Relaxed structures: Si2CGe

Films of Si2CGe with (11-20) faces were cut to different thicknesses. Each has the bulk's composition, and bare surfaces. Indices refer to the conventional cell of the ordered crystal (P3m1). The in-plane lattice was held at the bulk's, and all atoms relaxed.

Si2CGe (P3m1), relaxed in PBE (GPAW):
{"group": "P3m1", "cell": {"a": 3.466, "c": 5.98}, "sites": [["C", "1a", 0, 0, 0.6265], ["Ge", "1c", "2/3", "1/3", 0.1363], ["Si", "1a", 0, 0, 0.9481], ["Si", "1c", "2/3", "1/3", 0.539]]}

The (11-20) surface of Si2CGe (P3m1), 3.5 Å film, relaxed in PBE (GPAW):
8
Lattice="5.9796 0 0 0 6.0036 0 0 0 14.7311" pbc="T T F"
Ge 5.111 0.75 5.919
Si 3.008 0.75 7.111
Si 0.263 2.252 7.364
C 2.081 2.252 7.363
Si 0.263 5.254 7.367
C 2.081 5.253 7.368
Si 3.008 3.752 7.62
Ge 5.111 3.752 8.812

The (11-20) surface of Si2CGe (P3m1), 5.2 Å film, relaxed in PBE (GPAW):
12
Lattice="5.9796 0 0 0 6.0036 0 0 0 16.4622" pbc="T T F"
Ge 5.156 1.311 5.906
Si 0.326 5.291 6.676
C 2.111 5.087 6.772
Si 3.032 0.674 7.01
Si 0.28 1.573 8.231
C 2.147 1.993 8.231
Ge 5.091 3.797 8.231
Si 2.627 3.934 8.231
Si 3.032 0.674 9.452
C 2.111 5.087 9.69
Si 0.326 5.291 9.786
Ge 5.156 1.311 10.556

The (11-20) surface of Si2CGe (P3m1), 6.9 Å film, relaxed in PBE (GPAW):
16
Lattice="5.9796 0 0 0 6.0036 0 0 0 18.1934" pbc="T T F"
Ge 5.185 1.197 5.672
Si 0.284 5.358 6.776
Si 3.09 0.74 7.038
C 2.097 5.204 7.034
Si 0.259 1.726 7.931
C 2.175 1.988 8.179
Si 2.679 3.941 8.305
Ge 5.158 3.86 8.27
Si 2.679 0.939 9.889
Ge 5.158 0.858 9.923
C 2.175 4.99 10.014
Si 0.259 4.728 10.262
C 2.097 2.202 11.16
Si 3.09 3.741 11.156
Si 0.284 2.356 11.418
Ge 5.185 4.199 12.522
